CdSn5O6 (Pmm2)

The starting structure is that of SnO (P4/nmm), with 1/6 of the Sn replaced by Cd in one ordered arrangement.

We optimised the atoms and lattice with plane-wave PBE+D3(BJ) in VASP, keeping the symmetry.

Computing times, on virtual CPUs of a shared server
Method | k-points | One run
PBE+D3(BJ) (VASP) | 8×3×6 | 4.1 min on 2 CPUs
r2SCAN+rVV10 (VASP) | 8×3×6 | 4.3 min on 8 CPUs
One run is the wall time to compute the 12-atom cell from scratch, at fixed geometry with those k-points, plus any analysis of its bands, orbitals and charges, which differs between methods.

The density of states is a broadened average over interpolated bands, and can be 20% or more from the value at the Fermi level itself. The orbitals' densities at the program's own Fermi level add up to more than the PBE+D3(BJ) density of states. Two such values in three are over 10% too low, and some by half. The k-mesh alone can make changes of about 3% in the density of states, so its trend here is hardly resolved.

The crystal is orthorhombic (Pmm2). Its primitive cell in extended XYZ format, in Å:
12
Lattice="3.8475 0 0 0 11.4324 0 0 0 4.6718" pbc="T T T"
O 1.924 1.995 0.015
O 0 0 4.572
O 1.924 5.716 0.087
O 0 3.818 0.041
O 1.924 9.438 0.015
O 0 7.614 0.041
Cd 1.924 0 3.416
Sn 0 1.827 1.071
Sn 0 5.716 1.235
Sn 1.924 3.84 3.562
Sn 0 9.606 1.071
Sn 1.924 7.592 3.562

Formation energy (eV/atom): PBE+D3(BJ) gives −1.264
Volume per atom (Å³): PBE+D3(BJ) gives 17.12
Density of states within 0.4 eV of E_F (states/eV per atom): PBE+D3(BJ) gives 0.13

It has no band gap in PBE+D3(BJ).